Relaxed structures: SiO2

In SiO2, one Si atom in 8 was replaced by B, Ga or Ge. All runs used one cell of 24 atoms, in which the atoms and the lattice relaxed.

B substituting for Si in SiO2 (P41212), 1 in 8, spin-polarized, relaxed in PBE (Quantum ESPRESSO):
{"group": "C2", "cell": {"a": 15.419, "b": 7.064, "c": 7.043, "beta": 116.91}, "sites": [["B", "2b", 0, 0.4525, 0.5], ["O", "4c", 0.0239, 0.3269, 0.3639], ["O", "4c", 0.0399, 0.8182, 0.8707], ["O", "4c", 0.0831, 0.5678, 0.6366], ["O", "4c", 0.088, 0.0854, 0.169], ["O", "4c", 0.1549, 0.4374, 0.2373], ["O", "4c", 0.1612, 0.9045, 0.7106], ["O", "4c", 0.2109, 0.201, 0.5586], ["O", "4c", 0.2166, 0.6589, 0.0242], ["Si", "2a", 0, 0.9542, 0], ["Si", "4c", 0.1193, 0.2625, 0.3352], ["Si", "4c", 0.1231, 0.7361, 0.812], ["Si", "4c", 0.2498, 0.5479, 0.2483]]}

Ga substituting for Si in SiO2 (P41212), 1 in 8, spin-polarized, relaxed in PBE (Quantum ESPRESSO):
{"group": "C2", "cell": {"a": 15.959, "b": 7.294, "c": 7.294, "beta": 116.95}, "sites": [["Ga", "2a", 0, 0.9605, 0], ["O", "4c", 0.0305, 0.3236, 0.3583], ["O", "4c", 0.035, 0.8112, 0.8444], ["O", "4c", 0.0909, 0.5768, 0.6468], ["O", "4c", 0.1014, 0.0984, 0.1739], ["O", "4c", 0.1652, 0.4368, 0.2691], ["O", "4c", 0.1699, 0.9025, 0.74], ["O", "4c", 0.2049, 0.1927, 0.5657], ["O", "4c", 0.2075, 0.6572, 0.0336], ["Si", "2b", 0, 0.4539, 0.5], ["Si", "4c", 0.1248, 0.2599, 0.341], ["Si", "4c", 0.1249, 0.739, 0.82], ["Si", "4c", 0.2496, 0.5447, 0.2485]]}

Ge substituting for Si in SiO2 (P41212), 1 in 8, relaxed in PBE (Quantum ESPRESSO):
{"group": "C2", "cell": {"a": 15.823, "b": 7.163, "c": 7.169, "beta": 116.8}, "sites": [["Ge", "2a", 0, 0.9527, 0], ["O", "4c", 0.0316, 0.3152, 0.3574], ["O", "4c", 0.0328, 0.8086, 0.8464], ["O", "4c", 0.091, 0.5747, 0.6497], ["O", "4c", 0.0988, 0.0856, 0.163], ["O", "4c", 0.1605, 0.4324, 0.2418], ["O", "4c", 0.1637, 0.9154, 0.7288], ["O", "4c", 0.2116, 0.1925, 0.5529], ["O", "4c", 0.2127, 0.6744, 0.0371], ["Si", "2b", 0, 0.4483, 0.5], ["Si", "4c", 0.1252, 0.2561, 0.3314], ["Si", "4c", 0.1257, 0.7442, 0.8197], ["Si", "4c", 0.2496, 0.5504, 0.2492]]}
